Ta5W4Ni (P4/mmm)

This crystal was derived from Ta5W4Ru (P4/mmm) by replacing Ru by Ni.

Structure relaxed by r2SCAN in our DFT code. Relaxed separately: the hybrid HSE06 (our DFT code), PBEsol (our DFT code) and the machine-learned potential PET-OMat-S.

Computing times, on virtual CPUs of a shared AMD EPYC server
Method | k-points | One run
r2SCAN (our DFT code) | 10×10×2 | 46 s on 1 CPU
r2SCAN (VASP) | 10×10×2 | not given
PBEsol (our DFT code) | 10×10×2 | 43 s on 1 CPU
r2SCAN (our DFT code, second run) | 10×10×2 | 49 s on 1 CPU
HSE06 (our DFT code) | 10×10×2 | 70 s on 6 CPUs
HISS (our DFT code) | 10×10×2 | 54 s on 6 CPUs
PET-OMat-S | n/a | under 1 s on 1 CPU
PBEsol+DMFT (w2dynamics) | 12×12×2 | not given
One run is the wall time to compute the 10-atom cell from scratch, at fixed geometry with those k-points, plus any analysis of its bands, orbitals and charges, which differs between methods. DMFT's k-points and times are for primitive cells, which can have fewer atoms, and one run covers its bands and all the iterations of its loop.

The properties listed below are for a state with no moment on Ni. HSE06 tends to make a metal's bands too wide and its moments too large, so a GGA is often nearer to measurement. The density of states is a broadened average over interpolated bands, and can be 20% or more from the value at the Fermi level itself.

The crystal is tetragonal (P4/mmm). Its primitive cell in fractional coordinates:
a, b, c = 3.221, 3.221, 15.75 Å; α, β, γ = 90°, 90°, 90°
Ni 0.5 0.5 0.5
Ta 0 0 0
Ta 0 0 0.2058
Ta 0 0 0.7942
Ta 0 0 0.4067
Ta 0 0 0.5933
W 0.5 0.5 0.1025
W 0.5 0.5 0.8975
W 0.5 0.5 0.3087
W 0.5 0.5 0.6913

At 0 K, PBEsol finds no imaginary vibration at the zone centre, though PET-OMat-S finds it unstable, with imaginary vibration in a supercell of 40 atoms (down to 41i cm⁻¹).

Property | r2SCAN | HSE06 | PBEsol | PET-OMat-S
Formation energy (eV/atom) | −0.086 | −0.079 | −0.091 | −0.088
Volume per atom (Å³) | 16.34 | 16.32 | 16.07 | 16.62
Bulk modulus (GPa) | n/a | n/a | 252 | 227
Density of states at E_F (states/eV per atom) | 0.81 | 0.62 | 0.83 | n/a
Shear modulus (GPa) | n/a | n/a | 76 | 65
Debye temperature from elasticity (K) | n/a | n/a | 277 | 258
Highest phonon at Γ (cm⁻¹) | n/a | n/a | 200 | 196

It has no band gap in r2SCAN, and the states at the Fermi level are mainly Ta d and W d. It has none in HSE06 or HISS either. Dynamical mean-field theory (PBEsol+DMFT in w2dynamics; U = 8.5 eV and J = 0.93 eV on Ni d) describes the paramagnet at 600 K. Such results depend on U and J. The paramagnet is a Fermi liquid. It has a mass enhancement of 1.1 and no large unscreened d moment.